Relaxed structures: LaSbTe

In strained LaSbTe, one Sb atom in 8 was replaced by Nb or Pb. All runs used one cell of 24 atoms, in which the atoms and the lattice normal to the strained plane relaxed.

LaSbTe (Cmme), under +0.8% of biaxial strain in the (110) plane (on the ordered crystal's own axes), relaxed in PBE (VASP):
{"group": "Cmme", "cell": {"a": 6.242, "b": 6.306, "c": 9.719}, "sites": [["La", "4g", 0, 0.25, 0.7218], ["Sb", "4a", 0.25, 0, 0], ["Te", "4g", 0, 0.25, 0.3722]]}

Nb substituting for Sb in LaSbTe (Cmme), under +0.8% of biaxial strain in the (110) plane (on the ordered crystal's own axes), 1 in 8, relaxed in PBE (VASP):
{"group": "F222", "cell": {"a": 12.422, "b": 12.612, "c": 19.439}, "sites": [["La", "16k", 0.1249, 0.1246, 0.8574], ["La", "16k", 0.1258, 0.1262, 0.364], ["Nb", "4a", 0, 0, 0], ["Sb", "4b", 0, 0, 0.5], ["Sb", "8e", 0.233, 0, 0], ["Sb", "8f", 0, 0.2293, 0], ["Sb", "8h", 0.25, 0.25, 0.5011], ["Te", "16k", 0.1235, 0.1237, 0.6837], ["Te", "16k", 0.1255, 0.1253, 0.1875]]}

Pb substituting for Sb in LaSbTe (Cmme), under +0.8% of biaxial strain in the (110) plane (on the ordered crystal's own axes), 1 in 8, relaxed in PBE (VASP):
{"group": "F222", "cell": {"a": 12.543, "b": 12.612, "c": 19.439}, "sites": [["La", "16k", 0.1251, 0.1251, 0.3621], ["La", "16k", 0.1271, 0.1272, 0.8597], ["Pb", "4a", 0, 0, 0], ["Sb", "4b", 0, 0, 0.5], ["Sb", "8e", 0.2473, 0, 0.5], ["Sb", "8f", 0, 0.2472, 0.5], ["Sb", "8h", 0.25, 0.25, 0.5006], ["Te", "16k", 0.1239, 0.1239, 0.6864], ["Te", "16k", 0.1244, 0.1244, 0.1839]]}
